Relaxed structures: Fe3CoB2

The amount of Mn in strained Fe3CoB2 was varied, by putting it in place of one Fe atom (next to 4 B, 3 Co and 8 Fe) in cells of 24 and 12 atoms. In each cell the atoms and the lattice normal to the strained plane relaxed.

Mn substituting for Fe (next to 4 B, 3 Co and 8 Fe) in Fe3CoB2 (Fmm2), under +1.6% of biaxial strain in the (010) plane ({110} on the underlying tetragonal axes), 8.33% Mn, spin-polarized, relaxed in LDA:
{"group": "Imm2", "cell": {"a": 6.856, "b": 8.308, "c": 7.113}, "sites": [["B", "8e", 0.249, 0.375, 0.2487], ["B", "8e", 0.2497, 0.124, 0.2492], ["Co", "2a", 0, 0, 0.1639], ["Co", "2b", 0, 0.5, 0.1654], ["Co", "4d", 0, 0.2498, 0.6666], ["Fe", "2b", 0, 0.5, 0.8375], ["Fe", "4c", 0.1652, 0.5, 0.4995], ["Fe", "4c", 0.1652, 0, 0.5002], ["Fe", "4d", 0, 0.2495, 0.3374], ["Fe", "8e", 0.1655, 0.2499, 0.999], ["Mn", "2a", 0, 0, 0.8384]]}

Mn substituting for Fe (next to 4 B, 3 Co and 8 Fe) in Fe3CoB2 (Fmm2), under +1.6% of biaxial strain in the (010) plane ({110} on the underlying tetragonal axes), 16.7% Mn, spin-polarized, relaxed in LDA:
12
Lattice="2.0946 3.587 0 3.0713 -1.7935 -3.4343 -3.0713 1.7935 -3.4343" pbc="T T T"
Fe -0.009 0.005 -5.732
Fe 1.047 1.793 -4.567
Co 1.03 -0.602 -3.434
Fe -0.997 0.582 -3.434
Mn 3.13 0.577 -3.434
Co -1.019 3 -3.434
Fe 1.047 1.793 -2.302
B 2.056 0.013 -1.708
B -1.015 1.806 -1.727
B 3.094 1.79 -1.708
B 0.023 3.584 -1.727
Fe -0.009 0.005 -1.137
